Relaxed structures: CaZnCl4

Biaxial strain was applied to a sheet of CaZnCl4 in its plane. Positive strain is tensile. Only the atoms relaxed in the strained cells.

A sheet of CaZnCl4, +0.75% biaxial strain in its plane, relaxed in PBE (VASP):
6
Lattice="6.7326 0 0 0 3.8775 0 0 0 15.7738" pbc="T T F"
Cl 2.042 0 6.485
Cl 5.756 1.939 6.515
Zn 0 0 7.887
Ca 3.366 1.939 7.887
Cl 4.691 0 9.289
Cl 0.976 1.939 9.259

A sheet of CaZnCl4, +1.5% biaxial strain in its plane, relaxed in PBE (VASP):
6
Lattice="6.7828 0 0 0 3.9063 0 0 0 15.7738" pbc="T T F"
Cl 2.055 0 6.501
Cl 5.799 1.953 6.524
Zn 0 0 7.887
Ca 3.391 1.953 7.887
Cl 0.984 1.953 9.249
Cl 4.728 0 9.273

A sheet of CaZnCl4, +3% biaxial strain in its plane, relaxed in PBE (VASP):
6
Lattice="6.883 0 0 0 3.9641 0 0 0 15.7738" pbc="T T F"
Cl 2.081 0 6.534
Cl 5.884 1.982 6.543
Zn 0 0 7.887
Ca 3.442 1.982 7.887
Cl 4.802 0 9.24
Cl 0.999 1.982 9.231
